Relaxed structures: CdBe2HgTe4

In CdBe2HgTe4, every Te atom was replaced by S or Se. Each began in the structure of CdBe2HgTe4, and the atoms and the lattice relaxed within its symmetry.

CdBe2HgTe4 (I-42m), relaxed in HSE06 (VASP):
{"group": "I-42m", "cell": {"a": 6.006, "c": 12.555}, "sites": [["Be", "4d", 0, 0.5, 0.25], ["Cd", "2b", 0, 0, 0.5], ["Hg", "2a", 0, 0, 0], ["Te", "8i", 0.2496, 0.2496, 0.6459]]}

CdBe2HgS4 (I-42m), relaxed in HSE06 (VASP):
{"group": "I-42m", "cell": {"a": 5.243, "c": 11.265}, "sites": [["Be", "4d", 0, 0.5, 0.25], ["Cd", "2b", 0, 0, 0.5], ["Hg", "2a", 0, 0, 0], ["S", "8i", 0.2487, 0.2487, 0.652]]}

CdBe2HgS4 (I-42m), relaxed in PBEsol (VASP):
{"group": "I-42m", "cell": {"a": 5.212, "c": 11.196}, "sites": [["Be", "4d", 0, 0.5, 0.25], ["Cd", "2b", 0, 0, 0.5], ["Hg", "2a", 0, 0, 0], ["S", "8i", 0.2481, 0.2481, 0.6522]]}

CdBe2HgSe4 (I-42m), relaxed in HSE06 (VASP):
{"group": "I-42m", "cell": {"a": 5.531, "c": 11.768}, "sites": [["Be", "4d", 0, 0.5, 0.25], ["Cd", "2b", 0, 0, 0.5], ["Hg", "2a", 0, 0, 0], ["Se", "8i", 0.2487, 0.2487, 0.65]]}

CdBe2HgSe4 (I-42m), relaxed in r2SCAN (VASP):
{"group": "I-42m", "cell": {"a": 5.537, "c": 11.809}, "sites": [["Be", "4d", 0, 0.5, 0.25], ["Cd", "2b", 0, 0, 0.5], ["Hg", "2a", 0, 0, 0], ["Se", "8i", 0.2481, 0.2481, 0.6499]]}
